Relaxed structures: Ga3NAs2

In Ga3NAs2, one Ga atom in 12 (next to 2 N) was replaced by Ge, In or Pb. All runs used one cell of 24 atoms, in which the atoms and the lattice relaxed.

Ga3NAs2 (C2221), relaxed in r2SCAN+rVV10+SOC:
{"group": "C222_1", "cell": {"a": 5.294, "b": 15.48, "c": 5.262}, "sites": [["As", "4b", 0, 0.2444, 0.25], ["As", "4b", 0, 0.4169, 0.75], ["Ga", "4a", 0.1988, 0, 0.5], ["Ga", "8c", 0.2164, 0.1546, 0.9454], ["N", "4b", 0, 0.0729, 0.75]]}

Ga3NAs2 (C2221), relaxed in HSE06:
{"group": "C222_1", "cell": {"a": 5.316, "b": 15.564, "c": 5.28}, "sites": [["As", "4b", 0, 0.2444, 0.75], ["As", "4b", 0, 0.4169, 0.25], ["Ga", "4a", 0.198, 0, 0], ["Ga", "8c", 0.2163, 0.1544, 0.4449], ["N", "4b", 0, 0.073, 0.25]]}

Ge substituting for Ga (next to 2 N) in Ga3NAs2 (C2221), 1 in 12, relaxed in r2SCAN:
24
Lattice="5.3314 0.0089 5.3085 -5.3376 0.0046 5.3148 2.6642 -7.7696 -0.0113" pbc="T T T"
As 2.657 -3.965 1.315
N 0.011 -1.126 1.333
Ga -1.157 -2.395 2.392
Ge 3.726 -7.754 2.638
Ga 1.504 -5.37 2.915
N 2.667 -6.634 3.976
As 0 -3.817 3.982
As -2.667 -1.28 3.997
As 2.669 -1.296 3.979
Ga -1.533 -5.365 5.015
Ga 3.812 -5.354 5.041
Ga 6.941 -7.754 5.282
Ga -1.058 0.001 5.328
Ga -4.185 -2.402 5.577
Ga 1.133 -2.397 5.593
As 0.011 -6.455 6.626
As 5.326 -6.483 6.621
As 2.662 -3.937 6.638
N -0.004 -1.135 6.645
Ga -1.16 -2.401 7.665
Ga 1.059 0.004 7.968
Ga 1.508 -5.345 8.255
N 2.66 -6.62 9.275
As -0.022 -3.796 9.293

Ge substituting for Ga (next to 2 N) in Ga3NAs2 (C2221), 1 in 12, relaxed in PBEsol (doubtful: it relaxed to a cell whose proportions differ from the given one's by over 8%):
24
Lattice="5.3369 0.0056 5.3056 -5.3373 0.0011 5.306 2.6653 -7.7213 -0.0049" pbc="T T T"
As 2.657 -3.95 1.317
N 0.014 -1.1 1.345
Ga -1.151 -2.38 2.377
Ge 3.747 -7.713 2.647
Ga 1.513 -5.347 2.925
N 2.677 -6.612 3.965
As 0.004 -3.791 3.977
As -2.67 -1.29 3.989
As 2.676 -1.314 3.986
Ga -1.539 -5.337 4.994
Ga 3.815 -5.331 5.019
Ga 6.947 -7.71 5.291
Ga -1.058 -0.002 5.315
Ga -4.188 -2.379 5.593
Ga 1.128 -2.389 5.605
As 0.013 -6.39 6.621
As 5.328 -6.433 6.62
As 2.668 -3.931 6.632
N -0.004 -1.119 6.635
Ga -1.154 -2.389 7.64
Ga 1.06 -0.001 7.958
Ga 1.516 -5.315 8.271
N 2.662 -6.598 9.271
As -0.02 -3.758 9.29

Ge substituting for Ga (next to 2 N) in Ga3NAs2 (C2221), 1 in 12, relaxed in HSE06:
24
Lattice="5.3329 0.0074 5.3067 -5.3428 0.0086 5.3165 2.6698 -7.7902 -0.014" pbc="T T T"
As 2.66 -3.981 1.313
N 0.011 -1.126 1.331
Ga -1.154 -2.394 2.386
Ge 3.723 -7.767 2.629
Ga 1.51 -5.39 2.923
N 2.673 -6.657 3.972
As 0.005 -3.82 3.98
As -2.67 -1.282 4
As 2.666 -1.296 3.965
Ga -1.531 -5.378 5.008
Ga 3.808 -5.374 5.037
Ga 6.95 -7.771 5.275
Ga -1.05 0.001 5.331
Ga -4.193 -2.403 5.586
Ga 1.136 -2.397 5.598
As 0.014 -6.474 6.621
As 5.329 -6.499 6.62
As 2.664 -3.947 6.638
N -0.003 -1.139 6.647
Ga -1.159 -2.404 7.658
Ga 1.051 0.005 7.971
Ga 1.508 -5.36 8.26
N 2.662 -6.635 9.272
As -0.028 -3.804 9.294

In substituting for Ga (next to 2 N) in Ga3NAs2 (C2221), 1 in 12, relaxed in r2SCAN:
24
Lattice="5.343 0.0195 5.3277 -5.3434 0.0191 5.3281 2.6713 -7.8216 -0.0285" pbc="T T T"
N -0.05 -1.224 1.216
As 2.662 -3.993 1.322
Ga -1.183 -2.398 2.339
In 3.759 -7.807 2.634
Ga 1.485 -5.365 2.963
As -0.023 -3.773 3.968
As 2.749 -1.373 4.049
As -2.657 -1.275 3.994
N 2.609 -6.573 4.076
Ga -1.529 -5.359 5.006
Ga 3.808 -5.353 5.079
Ga 1.603 -7.789 5.323
Ga 4.283 0.005 5.303
Ga -4.2 -2.443 5.55
Ga 1.138 -2.411 5.62
As 5.361 -6.506 6.64
As 0.073 -6.412 6.569
As 2.659 -3.955 6.677
N 0.003 -1.124 6.664
Ga -1.138 -2.421 7.687
Ga 1.075 0.025 7.995
Ga 1.535 -5.382 8.265
N 2.684 -6.646 9.297
As 0 -3.845 9.291

In substituting for Ga (next to 2 N) in Ga3NAs2 (C2221), 1 in 12, relaxed in PBEsol (doubtful: it relaxed to a cell whose proportions differ from the given one's by over 8%):
24
Lattice="5.3414 0.0184 5.3222 -5.3417 0.0179 5.3225 2.6704 -7.784 -0.0269" pbc="T T T"
N -0.043 -1.203 1.217
As 2.657 -3.987 1.323
Ga -1.179 -2.378 2.323
In 3.773 -7.768 2.632
Ga 1.485 -5.346 2.975
As -0.027 -3.747 3.962
As 2.749 -1.388 4.048
As -2.654 -1.279 3.991
N 2.612 -6.555 4.07
Ga -1.537 -5.335 4.988
Ga 3.802 -5.331 5.065
Ga 1.603 -7.754 5.319
Ga 4.283 0.005 5.297
Ga -4.201 -2.429 5.555
Ga 1.129 -2.401 5.627
As 5.36 -6.468 6.634
As 0.076 -6.36 6.56
As 2.657 -3.944 6.673
N 0.002 -1.109 6.658
Ga -1.136 -2.412 7.663
Ga 1.074 0.022 7.986
Ga 1.536 -5.358 8.275
N 2.683 -6.628 9.288
As -0.004 -3.819 9.282

In substituting for Ga (next to 2 N) in Ga3NAs2 (C2221), 1 in 12, relaxed in r2SCAN+rVV10+SOC:
24
Lattice="5.3269 0.0192 5.3109 -5.3274 0.0189 5.3114 2.6633 -7.7914 -0.0282" pbc="T T T"
N -0.049 -1.215 1.212
As 2.654 -3.982 1.319
Ga -1.179 -2.387 2.329
In 3.748 -7.776 2.626
Ga 1.48 -5.345 2.957
As -0.023 -3.755 3.955
As 2.741 -1.371 4.036
As -2.648 -1.272 3.982
N 2.601 -6.551 4.064
Ga -1.525 -5.339 4.987
Ga 3.797 -5.333 5.061
Ga 1.599 -7.761 5.307
Ga 4.271 0.007 5.286
Ga -4.187 -2.433 5.535
Ga 1.135 -2.401 5.605
As 0.072 -6.385 6.548
As 5.345 -6.479 6.62
N 0.003 -1.116 6.644
As 2.651 -3.942 6.656
Ga -1.135 -2.412 7.66
Ga 1.071 0.025 7.97
Ga 1.53 -5.363 8.243
N 2.677 -6.624 9.268
As 0 -3.828 9.261

In substituting for Ga (next to 2 N) in Ga3NAs2 (C2221), 1 in 12, relaxed in HSE06:
24
Lattice="5.3487 0.0192 5.3287 -5.3491 0.0193 5.3292 2.6745 -7.8327 -0.0284" pbc="T T T"
N -0.046 -1.219 1.222
As 2.664 -4.002 1.322
Ga -1.182 -2.397 2.334
In 3.767 -7.818 2.634
Ga 1.489 -5.378 2.969
As -0.023 -3.778 3.969
As -2.66 -1.279 3.995
N 2.616 -6.589 4.071
As 2.75 -1.377 4.05
Ga -1.533 -5.37 5.002
Ga 3.809 -5.365 5.073
Ga 1.61 -7.801 5.322
Ga 4.293 0.006 5.306
Ga -4.208 -2.441 5.558
Ga 1.136 -2.411 5.627
As 5.366 -6.514 6.641
As 0.073 -6.42 6.57
As 2.661 -3.962 6.678
N 0.002 -1.124 6.665
Ga -1.139 -2.422 7.683
Ga 1.071 0.025 7.996
Ga 1.537 -5.393 8.274
N 2.687 -6.657 9.3
As -0.001 -3.847 9.293

Pb substituting for Ga (next to 2 N) in Ga3NAs2 (C2221), 1 in 12, relaxed in r2SCAN:
24
Lattice="5.3595 0.0597 5.377 -5.3658 0.0656 5.3833 2.6857 -7.8787 -0.0934" pbc="T T T"
N -0.081 -1.318 1.082
As 2.67 -4.027 1.302
Ga -1.191 -2.377 2.33
Pb 3.729 -7.817 2.585
Ga 1.473 -5.362 2.983
As -0.031 -3.745 3.971
As -2.643 -1.243 4.029
As 2.809 -1.4 4.084
N 2.551 -6.484 4.215
Ga -1.546 -5.346 5.006
Ga 3.807 -5.314 5.166
Ga 1.608 -7.813 5.346
Ga 4.304 0.038 5.317
Ga -4.218 -2.466 5.517
Ga 1.13 -2.379 5.651
As 0.139 -6.354 6.535
As 5.409 -6.511 6.655
As 2.661 -3.892 6.745
N 0.012 -1.087 6.726
Ga -1.135 -2.399 7.724
Ga 1.091 0.086 8.076
Ga 1.544 -5.365 8.306
N 2.709 -6.619 9.325
As -0.012 -3.844 9.331

Pb substituting for Ga (next to 2 N) in Ga3NAs2 (C2221), 1 in 12, relaxed in PBEsol (doubtful: it relaxed to a cell whose proportions differ from the given one's by over 8%):
24
Lattice="5.3596 0.0561 5.3718 -5.3662 0.061 5.3784 2.6851 -7.8343 -0.0879" pbc="T T T"
N -0.063 -1.283 1.101
As 2.66 -4.02 1.304
Ga -1.183 -2.35 2.321
Pb 3.772 -7.765 2.588
Ga 1.471 -5.347 2.993
As -0.036 -3.721 3.967
As -2.644 -1.25 4.027
As 2.816 -1.432 4.096
N 2.559 -6.475 4.199
Ga -1.564 -5.32 4.986
Ga 3.796 -5.292 5.156
Ga 4.305 0.036 5.314
Ga -1.081 0.056 5.432
Ga -4.223 -2.451 5.527
Ga 1.114 -2.373 5.662
As 0.153 -6.277 6.513
As 5.406 -6.474 6.651
As 2.661 -3.877 6.747
N 0.006 -1.076 6.723
Ga -1.14 -2.393 7.699
Ga 1.084 0.076 8.067
Ga 1.544 -5.338 8.322
N 2.705 -6.603 9.317
As -0.024 -3.818 9.327

Pb substituting for Ga (next to 2 N) in Ga3NAs2 (C2221), 1 in 12, relaxed in r2SCAN+rVV10+SOC:
24
Lattice="5.34 0.06 5.3586 -5.3475 0.0653 5.3661 2.6758 -7.8472 -0.0938" pbc="T T T"
N -0.079 -1.309 1.078
As 2.66 -4.016 1.297
Ga -1.185 -2.362 2.323
Pb 3.723 -7.784 2.575
Ga 1.469 -5.344 2.975
As -0.031 -3.729 3.957
As -2.634 -1.24 4.017
As 2.796 -1.396 4.069
N 2.542 -6.462 4.203
Ga -1.544 -5.325 4.984
Ga 3.794 -5.292 5.148
Ga 4.288 0.043 5.298
Ga -1.074 0.061 5.422
Ga -4.202 -2.456 5.502
Ga 1.123 -2.369 5.634
As 0.135 -6.326 6.512
As 5.39 -6.483 6.634
As 2.652 -3.876 6.724
N 0.011 -1.08 6.705
Ga -1.135 -2.388 7.693
Ga 1.083 0.085 8.048
Ga 1.535 -5.343 8.28
N 2.698 -6.595 9.291
As -0.016 -3.826 9.299

Pb substituting for Ga (next to 2 N) in Ga3NAs2 (C2221), 1 in 12, relaxed in HSE06:
24
Lattice="5.3631 0.0615 5.3801 -5.3654 0.0666 5.3824 2.6859 -7.8893 -0.0943" pbc="T T T"
N -0.082 -1.313 1.085
As 2.666 -4.032 1.299
Ga -1.192 -2.374 2.321
Pb 3.734 -7.841 2.591
Ga 1.482 -5.374 2.99
As -0.03 -3.748 3.969
As -2.64 -1.244 4.029
As 2.815 -1.404 4.092
N 2.569 -6.5 4.203
Ga -1.549 -5.353 5
Ga 3.806 -5.32 5.162
Ga 1.616 -7.815 5.343
Ga 4.313 0.043 5.321
Ga -4.227 -2.462 5.517
Ga 1.127 -2.381 5.659
As 0.131 -6.363 6.542
As 5.415 -6.511 6.658
As 2.662 -3.899 6.749
N 0.013 -1.085 6.727
Ga -1.134 -2.397 7.717
Ga 1.093 0.088 8.077
Ga 1.546 -5.375 8.314
N 2.713 -6.625 9.326
As -0.011 -3.845 9.329
